Crystal record: MnPdGa (P-62m)

The starting structure is that of HfPdGa (P-62c), with Hf replaced by Mn.

Method
VASP relaxed the atoms and the lattice in PBE, with PBE PAW potentials (Mn_pv, Ga_d, Pd), a 520 eV cutoff, Gaussian smearing of 0.1 eV and 4×4×5 k-points along the computed cell's own vectors. The spins are collinear and spin–orbit coupling is left out, so no moment has an orbital part. An atom's moment is the part within a sphere round it, so the atoms' moments needn't add up to the cell's. In a test, such moments on V to Ni lay typically 0.2 to 0.4 μB from measured ordered moments. In a test, a search of spin orders like the one below ended with antiparallel spins for three in four known antiferromagnets, and with parallel ones for seven in eight ferromagnets.

Computing times, on virtual CPUs of a shared Intel Xeon server
Method | k-points | Work | Runs | Total CPU time
PBE (VASP) | 4×4×5 | 1 cell of 18 atoms, relaxed | 5 | 1.9 h
A total includes any relaxation, mostly from another method's geometry, and further runs for band edges, spin states, other properties or references, whose cells and meshes can differ.

The PBE formation energy is against the pure elements, each relaxed by the same method, and has no fitted corrections. In a test on known compounds, such values lay typically 0.05 eV per atom from measured enthalpies, and over 0.18 in one case of ten. It doesn't show whether the crystal is stable against other compounds.

Structure
The crystal is hexagonal (P-62m). Its 18-atom cell in JSON:
{"lattice_angstrom": [[7.3172, 0.0, 0.0], [-3.6586, 6.3369, 0.0], [0.0, 0.0, 5.8843]], "species": ["Mn", "Mn", "Mn", "Mn", "Mn", "Mn", "Ga", "Ga", "Ga", "Ga", "Ga", "Ga", "Pd", "Pd", "Pd", "Pd", "Pd", "Pd"], "fractional": [[0.0, 0.3733, 0.75], [0.6267, 0.6267, 0.75], [0.3733, 0.0, 0.75], [0.0, 0.3733, 0.25], [0.6267, 0.6267, 0.25], [0.3733, 0.0, 0.25], [0.7024, 0.0, 0.5], [0.2976, 0.2976, 0.0], [0.0, 0.7024, 0.0], [0.0, 0.7024, 0.5], [0.2976, 0.2976, 0.5], [0.7024, 0.0, 0.0], [0.3333, 0.6667, 0.0], [0.3333, 0.6667, 0.5], [0.6667, 0.3333, 0.0], [0.6667, 0.3333, 0.5], [0.0, 0.0, 0.25], [0.0, 0.0, 0.75]]}

Spin moments in μB, in the same order of atoms:
PBE: 3.68 3.68 3.68 3.68 3.68 3.68 −0.09 −0.09 −0.09 −0.09 −0.09 −0.09 0.15 0.15 0.15 0.15 0.05 0.05

Results
Property | Method and value
Net spin moment of the 18-atom cell | PBE gives 23.04 μB
Formation energy | PBE gives −0.300 eV/atom
Volume | PBE gives 15.16 Å³ per atom

In PBE the state given has parallel spins, and no gap or one of under 0.1 eV. Its spins started with sizes of 4 μB on Mn. The crystal was first relaxed from a start with parallel spins, and two other patterns of signs were then tried at that geometry. The first state is the one given. The nearest other had antiparallel spins that cancel, and lay 24 meV per atom of Mn above it. An order that wasn't tried may lie lower. The relaxation kept the symmetry of the atoms and their starting spins. Any distortions of under 0.02 Å were then averaged out. The crystal started in the space group P-62c and ended in P-62m.